Computed properties of Ti4InC2Sb (P-6m2)

The starting structure is that of Ti2CSn (P6_3/mmc), with Sn replaced by equal parts of In and Sb in one ordered arrangement.

How was it computed?
The geometry is from PBE (Quantum ESPRESSO, 50 Ry cutoff) under symmetry constraints. Values from the machine-learned potential PET-MAD-S 1.6 follow a separate relaxation.

Computing times, on virtual CPUs of a shared server
Method | k-points | One run
PBE (Quantum ESPRESSO) | 13×13×3 | 2.4 min on 8 CPUs
PET-MAD-S 1.6 | n/a | under 1 s on 1 CPU
One run is the wall time to compute the 8-atom cell from scratch, at fixed geometry with those k-points, plus any analysis of its bands, orbitals and charges, which differs between methods.

The density of states is a broadened average over interpolated bands, and can be 20% or more from the value at the Fermi level itself. The formation energy's elemental references include diamond-cubic C.

Where are the atoms?
The crystal is hexagonal (P-6m2). Its primitive cell in JSON:
{"lattice_angstrom": [[3.1884, 0.0, 0.0], [-1.5942, 2.7613, 0.0], [0.0, 0.0, 13.7694]], "species": ["C", "C", "Ti", "Ti", "Ti", "Ti", "In", "Sb"], "fractional": [[0.6667, 0.3333, 0.7552], [0.6667, 0.3333, 0.2448], [0.0, 0.0, 0.8357], [0.0, 0.0, 0.1643], [0.3333, 0.6667, 0.3237], [0.3333, 0.6667, 0.6763], [0.0, 0.0, 0.5], [0.3333, 0.6667, 0.0]]}

What is known of its stability?
At 0 K, PET-MAD-S 1.6 finds no imaginary vibration in a supercell of 32 atoms.

What does the calculation predict?
Property | Method and value
Formation energy (eV/atom) | PBE gives −0.716, PET-MAD-S 1.6 gives −0.829
Volume per atom (Å³) | PBE gives 15.15, PET-MAD-S 1.6 gives 14.95
Bulk modulus (GPa) | PET-MAD-S 1.6 gives 127
Density of states at E_F (states/eV per atom) | PBE gives 0.44

It has no band gap in PBE, and the states at the Fermi level are mainly Ti d.